Relaxed structures: CuH

In CuH, every H atom was replaced by F or Cl. Each began in the structure of CuH, and the atoms and the lattice relaxed within its symmetry.

CuF (P63mc), unstable to distortion according to a learned potential, relaxed in PBEsol (VASP):
{"group": "P6_3mc", "cell": {"a": 2.753, "c": 6.762}, "sites": [["Cu", "2b", "1/3", "2/3", 0.0467], ["F", "2b", "1/3", "2/3", 0.3283]]}
